Relaxed structures: ScTiSnN

One point defect at a time was put into ScTiSnN: N vacancy; Ti vacancy; Ti-on-Sn antisite. The perfect cell has 32 atoms. Its lattice was held, and the atoms relaxed.

ScTiSnN (P63mc), relaxed in PBEsol:
{"group": "P6_3mc", "cell": {"a": 3.173, "c": 13.919}, "sites": [["N", "2a", 0, 0, 0.4145], ["Sc", "2b", "1/3", "2/3", 0.0001], ["Sn", "2b", "1/3", "2/3", 0.6753], ["Ti", "2b", "1/3", "2/3", 0.3382]]}

A neutral N vacancy in ScTiSnN (P63mc), 32-atom cell, relaxed in r2SCAN:
{"group": "P3m1", "cell": {"a": 6.406, "c": 13.988}, "sites": [["N", "1a", 0, 0, 0.9142], ["N", "3d", 0.0003, 0.5001, 0.9149], ["N", "3d", 0.5001, 0.0002, 0.4151], ["Sc", "1b", "1/3", "2/3", 0.5019], ["Sc", "1c", "2/3", "1/3", 0], ["Sc", "3d", 0.1663, 0.3326, 0], ["Sc", "3d", 0.3446, 0.1723, 0.5018], ["Sn", "1b", "1/3", "2/3", 0.1714], ["Sn", "1c", "2/3", "1/3", 0.6764], ["Sn", "3d", 0.1665, 0.333, 0.6757], ["Sn", "3d", 0.3311, 0.1655, 0.1758], ["Ti", "1b", "1/3", "2/3", 0.8387], ["Ti", "1c", "2/3", "1/3", 0.3381], ["Ti", "3d", 0.1787, 0.3574, 0.3352], ["Ti", "3d", 0.334, 0.167, 0.838]]}

A neutral N vacancy in ScTiSnN (P63mc), 32-atom cell, relaxed in PBEsol:
{"group": "P3m1", "cell": {"a": 6.347, "c": 13.919}, "sites": [["N", "1a", 0, 0, 0.9141], ["N", "3d", 0.0002, 0.5001, 0.9146], ["N", "3d", 0.5001, 0.0003, 0.415], ["Sc", "1b", "1/3", "2/3", 0.5017], ["Sc", "1c", "2/3", "1/3", 0.9999], ["Sc", "3d", 0.1663, 0.3326, 0], ["Sc", "3d", 0.3443, 0.1722, 0.5017], ["Sn", "1b", "1/3", "2/3", 0.1715], ["Sn", "1c", "2/3", "1/3", 0.6764], ["Sn", "3d", 0.1665, 0.333, 0.6756], ["Sn", "3d", 0.3314, 0.1657, 0.1758], ["Ti", "1b", "1/3", "2/3", 0.839], ["Ti", "1c", "2/3", "1/3", 0.3383], ["Ti", "3d", 0.178, 0.3559, 0.3354], ["Ti", "3d", 0.3338, 0.1669, 0.8383]]}

A neutral Ti vacancy in ScTiSnN (P63mc), 32-atom cell, relaxed in r2SCAN:
{"group": "P3m1", "cell": {"a": 6.406, "c": 13.988}, "sites": [["N", "1b", "1/3", "2/3", 0.4109], ["N", "1b", "1/3", "2/3", 0.9134], ["N", "3d", 0.3338, 0.1669, 0.9148], ["N", "3d", 0.3556, 0.1778, 0.4184], ["Sc", "1a", 0, 0, 0.0007], ["Sc", "1c", "2/3", "1/3", 0.5082], ["Sc", "3d", 0.0015, 0.5008, 0.9997], ["Sc", "3d", 0.1633, 0.3267, 0.4936], ["Sn", "1a", 0, 0, 0.6732], ["Sn", "1c", "2/3", "1/3", 0.1757], ["Sn", "3d", 0.0051, 0.5026, 0.675], ["Sn", "3d", 0.1644, 0.3289, 0.1777], ["Ti", "1c", "2/3", "1/3", 0.8371], ["Ti", "3d", 0.166, 0.332, 0.8377], ["Ti", "3d", 0.5068, 0.0136, 0.339]]}

A neutral Ti vacancy in ScTiSnN (P63mc), 32-atom cell, relaxed in PBEsol:
{"group": "P3m1", "cell": {"a": 6.347, "c": 13.919}, "sites": [["N", "1b", "1/3", "2/3", 0.4103], ["N", "1b", "1/3", "2/3", 0.9134], ["N", "3d", 0.3337, 0.1669, 0.9146], ["N", "3d", 0.3543, 0.1771, 0.4176], ["Sc", "1a", 0, 0, 0.0005], ["Sc", "1c", "2/3", "1/3", 0.5078], ["Sc", "3d", 0.0012, 0.5006, 0.9997], ["Sc", "3d", 0.1634, 0.3268, 0.494], ["Sn", "1a", 0, 0, 0.6732], ["Sn", "1c", "2/3", "1/3", 0.1758], ["Sn", "3d", 0.0044, 0.5022, 0.6748], ["Sn", "3d", 0.1644, 0.3288, 0.1779], ["Ti", "1c", "2/3", "1/3", 0.8375], ["Ti", "3d", 0.1662, 0.3323, 0.838], ["Ti", "3d", 0.5061, 0.0122, 0.3395]]}

A neutral Ti-on-Sn antisite in ScTiSnN (P63mc), 32-atom cell, relaxed in r2SCAN:
{"group": "P3m1", "cell": {"a": 6.406, "c": 13.988}, "sites": [["N", "1b", "1/3", "2/3", 0.4135], ["N", "1b", "1/3", "2/3", 0.9166], ["N", "3d", 0.3344, 0.1672, 0.9167], ["N", "3d", 0.3366, 0.1683, 0.4121], ["Sc", "1a", 0, 0, 0.0035], ["Sc", "1c", "2/3", "1/3", 0.5017], ["Sc", "3d", 0.0002, 0.5001, 0.0007], ["Sc", "3d", 0.1637, 0.3275, 0.4982], ["Sn", "1c", "2/3", "1/3", 0.1748], ["Sn", "3d", 0.0032, 0.5016, 0.6751], ["Sn", "3d", 0.1672, 0.3344, 0.1752], ["Ti", "1a", 0, 0, 0.3346], ["Ti", "1a", 0, 0, 0.6809], ["Ti", "1c", "2/3", "1/3", 0.8365], ["Ti", "3d", 0.1614, 0.3229, 0.8394], ["Ti", "3d", 0.5005, 0.0011, 0.3368]]}

A neutral Ti-on-Sn antisite in ScTiSnN (P63mc), 32-atom cell, relaxed in PBEsol:
{"group": "P3m1", "cell": {"a": 6.347, "c": 13.919}, "sites": [["N", "1b", "1/3", "2/3", 0.4136], ["N", "1b", "1/3", "2/3", 0.9156], ["N", "3d", 0.3345, 0.1672, 0.916], ["N", "3d", 0.3356, 0.1678, 0.4124], ["Sc", "1a", 0, 0, 0.0028], ["Sc", "1c", "2/3", "1/3", 0.5014], ["Sc", "3d", 0.0002, 0.5001, 0.0006], ["Sc", "3d", 0.1644, 0.3288, 0.4985], ["Sn", "1c", "2/3", "1/3", 0.1747], ["Sn", "3d", 0.0019, 0.501, 0.6751], ["Sn", "3d", 0.1671, 0.3342, 0.1751], ["Ti", "1a", 0, 0, 0.3356], ["Ti", "1a", 0, 0, 0.6804], ["Ti", "1c", "2/3", "1/3", 0.8375], ["Ti", "3d", 0.1624, 0.3249, 0.8394], ["Ti", "3d", 0.5006, 0.0012, 0.3373]]}
